Relaxed structures: Ga2SSe2

One point defect at a time was put into Ga2SSe2: S vacancy; Se vacancy (site 1 of 2). The perfect cell has 30 atoms. Its lattice was held, and the atoms relaxed.

Ga2SSe2 (Cc), relaxed in HSE06:
{"group": "Cc", "cell": {"a": 11.7, "b": 6.656, "c": 7.405, "beta": 121.04}, "sites": [["Ga", "4a", 0.1569, 0.3972, 0.4926], ["Ga", "4a", 0.4991, 0.4389, 0.5007], ["S", "4a", 0.1946, 0.0899, 0.6258], ["Se", "4a", 0.0226, 0.4154, 0.1076], ["Se", "4a", 0.3591, 0.4019, 0.1156]]}

A neutral S vacancy in Ga2SSe2 (Cc), 30-atom cell, relaxed in HSE06:
29
Lattice="-3.8252 0 6.3407 7.8749 0 6.3533 -5.85 9.984 -0.0063" pbc="T T T"
Ga -1.683 0.011 3.169
Ga -0.331 2.238 3.166
Ga -1.854 6.205 3.193
Se 3.856 0.521 3.861
Se 1.627 3.631 3.903
Se -2.127 3.856 3.9
Se -3.946 7.262 3.893
S -0.035 7.22 3.962
Ga -3.866 0.432 6.265
Ga 3.923 0.68 6.299
Ga 1.98 3.702 6.329
Ga -2.024 3.992 6.342
Ga -3.809 7.046 6.343
Ga -7.752 7.405 6.292
Se 1.918 6.098 6.95
Se -3.944 9.408 7.003
Se -4.029 2.732 7.069
Se -0.105 2.657 7.075
S 3.792 2.725 7.148
Se -5.894 6.013 7.081
Se -0.036 9.364 7.119
S -2.005 6.049 7.151
S -7.932 9.443 7.175
Ga 1.965 6.034 9.405
Ga -3.8 9.264 9.448
Ga 0.012 2.879 9.507
Se 3.89 0.716 10.212
Se 0.186 7.575 10.202
S 1.694 4.049 10.363

A neutral S vacancy in Ga2SSe2 (Cc), 30-atom cell, relaxed in PBEsol:
29
Lattice="-3.7506 0 6.2779 7.7038 0 6.28 -5.7272 9.8368 -0.001" pbc="T T T"
Ga -0.316 2.2 3.149
Ga -7.363 9.827 3.137
Ga -1.799 6.1 3.16
Se 3.69 0.477 3.816
Se 1.586 3.667 3.835
Se -3.858 7.233 3.836
Se -2.158 3.773 3.855
S 0.036 7.082 3.935
Ga -3.783 0.44 6.195
Ga 3.829 0.659 6.246
Ga -7.595 7.289 6.248
Ga 1.95 3.663 6.262
Ga -1.984 3.93 6.288
Ga -3.721 6.949 6.279
Se 1.797 6.044 6.87
Se -3.946 9.296 6.931
Se -0.099 2.543 6.98
Se -4.02 2.729 6.998
Se -5.773 5.84 6.992
Se -0.036 9.148 7.032
S 3.774 2.712 7.088
S -1.896 5.99 7.091
S -7.71 9.338 7.123
Ga 1.917 5.946 9.317
Ga 0.017 2.826 9.409
Ga -3.735 9.129 9.366
Se 3.787 0.785 10.076
Se 0.089 7.426 10.088
S 1.725 3.951 10.273

A neutral S vacancy in Ga2SSe2 (Cc), 30-atom cell, relaxed in r2SCAN:
29
Lattice="-3.792 0 6.3226 7.8202 0 6.3435 -5.8061 9.9438 -0.0104" pbc="T T T"
Ga -1.663 0.001 3.162
Ga -0.324 2.225 3.163
Ga -1.83 6.174 3.182
Se 3.806 0.512 3.856
Se 1.62 3.645 3.887
Se -2.129 3.835 3.89
Se -3.911 7.25 3.877
S -0.013 7.183 3.955
Ga -3.83 0.436 6.245
Ga 3.895 0.679 6.292
Ga 1.977 3.696 6.312
Ga -2.004 3.977 6.329
Ga -3.769 7.022 6.324
Ga -7.691 7.374 6.276
Se 1.887 6.083 6.937
Se -3.932 9.377 6.983
Se -0.096 2.631 7.051
Se -4.013 2.73 7.051
S 3.785 2.724 7.137
Se -5.843 5.971 7.056
S -1.964 6.033 7.135
Se -0.032 9.31 7.099
S -7.848 9.415 7.151
Ga 1.957 6.006 9.39
Ga -3.771 9.225 9.425
Ga 0.025 2.864 9.481
Se 3.862 0.727 10.186
Se 0.164 7.526 10.178
S 1.716 4.015 10.336

A neutral Se vacancy (site 1 of 2) in Ga2SSe2 (Cc), 30-atom cell, relaxed in HSE06:
29
Lattice="-3.8252 0 6.3407 7.8749 0 6.3533 -5.85 9.984 -0.0063" pbc="T T T"
Ga -0.089 2.659 3.111
Ga -2.038 6.256 3.358
Se 3.946 0.57 3.689
Se -2.142 3.852 3.859
Se 1.829 4.015 3.863
S -0.092 0.61 3.952
S -0.25 7.262 4.174
Se -4.044 7.366 4.185
Ga 4.39 1.008 5.943
Ga -3.807 0.359 6.22
Ga 1.974 3.768 6.288
Ga -2.039 4.028 6.29
Ga -7.788 7.348 6.332
Ga -3.831 7.289 6.78
Se -4.016 2.722 6.986
Se -0.102 2.699 7.003
Se -0.064 9.346 7.017
Se 1.937 6.091 7.126
S -7.866 9.415 7.121
S 3.602 2.549 7.249
S -2.01 6.038 7.215
Se -5.919 6.063 7.232
Ga -3.715 8.836 8.965
Ga 0.074 2.939 9.422
Ga 0.125 9.597 9.505
Ga 2.01 6.01 9.615
Se 3.806 0.471 10.111
Se -0.028 7.231 10.227
S 1.865 3.906 10.324

A neutral Se vacancy (site 1 of 2) in Ga2SSe2 (Cc), 30-atom cell, relaxed in PBEsol:
29
Lattice="-3.7506 0 6.2779 7.7038 0 6.28 -5.7272 9.8368 -0.001" pbc="T T T"
Ga -0.104 2.631 3.088
Ga -1.993 6.162 3.331
Se 3.793 0.502 3.625
Se -2.186 3.768 3.811
Se 1.788 4.04 3.789
S -0.024 0.582 3.928
S -0.184 7.141 4.145
Se -3.967 7.338 4.135
Ga 4.307 0.958 5.875
Ga -3.717 0.367 6.164
Ga 1.925 3.719 6.207
Ga -2.022 3.967 6.233
Ga -7.625 7.236 6.289
Ga -3.735 7.24 6.734
Se -0.12 2.576 6.892
Se -4.031 2.71 6.911
Se -0.06 9.106 6.929
Se -5.775 5.917 7.149
Se 1.82 6.031 7.052
S -7.639 9.306 7.08
S 3.545 2.504 7.197
S -1.907 5.976 7.153
Ga -3.667 8.769 8.895
Ga 0.063 2.881 9.302
Ga 0.135 9.441 9.401
Ga 1.954 5.92 9.531
Se 3.722 0.552 9.986
Se -0.116 7.093 10.122
S 1.875 3.799 10.215

A neutral Se vacancy (site 1 of 2) in Ga2SSe2 (Cc), 30-atom cell, relaxed in r2SCAN:
29
Lattice="-3.792 0 6.3226 7.8202 0 6.3435 -5.8061 9.9438 -0.0104" pbc="T T T"
Ga -0.093 2.645 3.11
Ga -2.017 6.226 3.342
Se 3.889 0.547 3.682
S -0.07 0.596 3.944
Se -2.147 3.829 3.851
Se 1.816 4.013 3.851
S -0.214 7.217 4.144
Se -4.009 7.354 4.162
Ga 4.358 0.984 5.935
Ga -3.766 0.365 6.206
Ga 1.962 3.757 6.272
Ga -2.028 4.019 6.278
Ga -7.723 7.316 6.315
Ga -3.788 7.296 6.772
Se -4.006 2.719 6.971
Se -0.102 2.672 6.983
Se -0.057 9.281 6.997
Se 1.906 6.073 7.11
S -7.784 9.382 7.105
S 3.596 2.543 7.23
Se -5.858 6.027 7.202
S -1.971 6.03 7.194
Ga -3.697 8.835 8.95
Ga 0.082 2.92 9.397
Ga 0.137 9.547 9.48
Ga 2.001 5.984 9.595
Se 3.791 0.496 10.09
Se -0.044 7.19 10.205
S 1.874 3.877 10.3
